BaLuTe2F (P4/mmm)

BaLuTe2F was modelled from BaScTe2F (P4/mmm) by replacing Sc by Lu.

r2SCAN: meta-GGA DFT (VASP), gave the structure
HSE06: hybrid DFT (VASP), at the r2SCAN geometry
PBEsol: plane-wave DFT (VASP), relaxed for itself
PET-MAD-S 1.6: machine-learned potential, relaxed for itself

Computing times, on virtual CPUs of a shared Intel Xeon server
Method | k-points | One run
r2SCAN (VASP) | 7×7×9 | 3.7 min on 4 CPUs
PBEsol (VASP) | 7×7×9 | 3.6 min on 1 CPU
r2SCAN+rVV10 (VASP) | 7×7×9 | 12 min on 2 CPUs
TASK (VASP) | 7×7×9 | 6.9 min on 2 CPUs
HSE06 (VASP) | 6×6×8 | 11 min on 16 CPUs
HSEsol (VASP) | 4×4×5 | 7 min on 16 CPUs
PET-MAD-S 1.6 | n/a | under 1 s on 1 CPU
One run is the wall time to compute the 5-atom cell from scratch, at fixed geometry with those k-points, plus any analysis of its bands, orbitals and charges, which differs between methods. HSE06 (VASP) takes its exact exchange from every second k-point along each axis.

Spin-orbit coupling is left out of the properties listed below, though the crystal holds Te.

The crystal is tetragonal (P4/mmm). Its primitive cell in POSCAR format:
BaLuTe2F
1.0
5.9387 0 0
0 5.9387 0
0 0 4.349
F Lu Te Ba
1 1 2 1
Direct
0.5 0.5 0
0.5 0.5 0.5
0 0.5 0.5
0.5 0 0.5
0 0 0

Lu has 2 F at 2.17 and 4 Te at 2.97 Å.

Band gap (eV): r2SCAN gives 1.23, HSE06 gives 1.61, PBEsol gives 0.74
Formation energy (eV/atom): r2SCAN gives −2.502, PBEsol gives −2.189, PET-MAD-S 1.6 gives −2.540
Volume per atom (Å³): r2SCAN gives 30.68, PBEsol gives 29.63, PET-MAD-S 1.6 gives 30.48
Bulk modulus (GPa): r2SCAN gives 51, PBEsol gives 52, PET-MAD-S 1.6 gives 51
Shear modulus (GPa): r2SCAN gives 30, PBEsol gives 30, PET-MAD-S 1.6 gives 32
Debye temperature from elasticity (K): r2SCAN gives 228, PBEsol gives 228, PET-MAD-S 1.6 gives 236
Highest TO phonon at Γ (cm⁻¹): PET-MAD-S 1.6 gives 346

In r2SCAN the gap is direct; the valence edge is mainly Te p; the conduction edge is mainly Lu d. TASK in the program VASP disagrees on the band gap, giving 2.05 eV.

At 0 K, PBEsol in the program GPAW finds no imaginary vibration at the zone centre.